Relaxed structures: InAl3O6

In InAl3O6, every In atom was replaced by Y or Lu. Each began in the structure of InAl3O6, and the atoms and the lattice relaxed within its symmetry.

InAl3O6 (R3), relaxed in SCAN (VASP):
{"group": "R3", "cell": {"a": 4.945, "c": 13.286}, "sites": [["Al", "3a", 0, 0, 0.1494], ["Al", "3a", 0, 0, 0.3548], ["Al", "3a", 0, 0, 0.8471], ["In", "3a", 0, 0, 0.6329], ["O", "9b", 0.0204, 0.3425, 0.4229], ["O", "9b", 0.0722, 0.7151, 0.9157]]}

YAl3O6 (R3), relaxed in r2SCAN (VASP):
{"group": "R3", "cell": {"a": 5.019, "c": 13.18}, "sites": [["Al", "3a", 0, 0, 0.1504], ["Al", "3a", 0, 0, 0.355], ["Al", "3a", 0, 0, 0.8462], ["O", "9b", 0.0242, 0.3378, 0.4255], ["O", "9b", 0.0963, 0.7427, 0.9181], ["Y", "3a", 0, 0, 0.6178]]}

YAl3O6 (R3), relaxed in SCAN (VASP):
{"group": "R3", "cell": {"a": 5.012, "c": 13.151}, "sites": [["Al", "3a", 0, 0, 0.1503], ["Al", "3a", 0, 0, 0.3549], ["Al", "3a", 0, 0, 0.8463], ["O", "9b", 0.0243, 0.3377, 0.4256], ["O", "9b", 0.0967, 0.743, 0.9181], ["Y", "3a", 0, 0, 0.6175]]}

LuAl3O6 (R3), relaxed in r2SCAN (VASP):
{"group": "R3", "cell": {"a": 4.994, "c": 13.223}, "sites": [["Al", "3a", 0, 0, 0.1502], ["Al", "3a", 0, 0, 0.3547], ["Al", "3a", 0, 0, 0.8472], ["Lu", "3a", 0, 0, 0.6256], ["O", "9b", 0.0237, 0.3411, 0.4238], ["O", "9b", 0.087, 0.7322, 0.917]]}

LuAl3O6 (R3), relaxed in SCAN (VASP):
{"group": "R3", "cell": {"a": 4.98, "c": 13.197}, "sites": [["Al", "3a", 0, 0, 0.1529], ["Al", "3a", 0, 0, 0.6453], ["Al", "3a", 0, 0, 0.85], ["Lu", "3a", 0, 0, 0.3743], ["O", "9b", 0.0079, 0.3568, 0.9095], ["O", "9b", 0.0216, 0.6027, 0.4163]]}

YAl3O6 (R3), held on the lattice of InAl3O6, relaxed in r2SCAN (VASP):
{"group": "R3", "cell": {"a": 4.952, "c": 13.313}, "sites": [["Al", "3a", 0, 0, 0.1509], ["Al", "3a", 0, 0, 0.3548], ["Al", "3a", 0, 0, 0.8451], ["O", "9b", 0.0233, 0.3381, 0.4253], ["O", "9b", 0.0981, 0.7458, 0.9181], ["Y", "3a", 0, 0, 0.6191]]}

YAl3O6 (R3), held on the lattice of InAl3O6, relaxed in SCAN (VASP):
{"group": "R3", "cell": {"a": 4.947, "c": 13.28}, "sites": [["Al", "3a", 0, 0, 0.1508], ["Al", "3a", 0, 0, 0.3548], ["Al", "3a", 0, 0, 0.8452], ["O", "9b", 0.0234, 0.3381, 0.4253], ["O", "9b", 0.0982, 0.7458, 0.9181], ["Y", "3a", 0, 0, 0.619]]}
